Crystal record: HfNbCoSi2 (C2/m)

The starting structure is a calculated one from the Open Quantum Materials Database.

Method
The geometry is from r2SCAN (our DFT code, 500 eV cutoff) under symmetry constraints. Single-point runs followed with the hybrid HSE06 (our DFT code). Values from PBEsol (our DFT code) and the machine-learned potential MACE-MPA-0 follow a separate relaxation.

Computing times, on virtual CPUs of a shared AMD EPYC server
Method | k-points | One run
r2SCAN (our DFT code) | 10×10×4 | 2.2 min on 1 CPU
r2SCAN (VASP) | 10×10×4 | not given
PBEsol (our DFT code) | 10×10×4 | 94 s on 1 CPU
r2SCAN+rVV10 (our DFT code) | 10×10×4 | 1.8 min on 1 CPU
HSE06 (our DFT code) | 10×10×4 | 2.5 min on 12 CPUs
MACE-MPA-0 | n/a | under 1 s on 1 CPU
One run is the wall time to compute the 10-atom cell from scratch, at fixed geometry with those k-points, plus any analysis of its bands, orbitals and charges, which differs between methods.

The properties listed below are for a state with no moment on Co. HSE06 tends to make a metal's bands too wide and its moments too large, so a GGA is often nearer to measurement. The density of states is a broadened average over interpolated bands, and can be 20% or more from the value at the Fermi level itself.

Structure
data_HfNbCoSi2
_symmetry_space_group_name_H-M 'C2/m'
_symmetry_Int_Tables_number 12
_cell_length_a 9.625
_cell_length_b 3.817
_cell_length_c 9.19
_cell_angle_alpha 90
_cell_angle_beta 119.4
_cell_angle_gamma 90
loop_
_atom_site_label
_atom_site_fract_x
_atom_site_fract_y
_atom_site_fract_z
Si1 0.6458 0 0.0758
Si2 0.5153 0 0.3807
Co1 0.2778 0 0.1241
Nb1 0.1882 0 0.5977
Hf1 0.0065 0 0.179

Stability
At 0 K, PBEsol finds no imaginary vibration at the zone centre.

Properties
Formation energy (eV/atom): r2SCAN gives −0.757, PBEsol gives −0.835, MACE-MPA-0 gives −0.774
Volume per atom (Å³): r2SCAN gives 14.71, PBEsol gives 14.53, MACE-MPA-0 gives 14.87
Bulk modulus (GPa): PBEsol gives 197, MACE-MPA-0 gives 190
Density of states at E_F (states/eV per atom): r2SCAN gives 0.53, HSE06 gives 0.38, PBEsol gives 0.58
Shear modulus (GPa): PBEsol gives 113, MACE-MPA-0 gives 99
Debye temperature from elasticity (K): PBEsol gives 486, MACE-MPA-0 gives 456
Highest phonon at Γ (cm⁻¹): PBEsol gives 475, MACE-MPA-0 gives 455

It has no band gap in r2SCAN, and the states at the Fermi level are mainly Co d and Nb d. It has none in HSE06 either.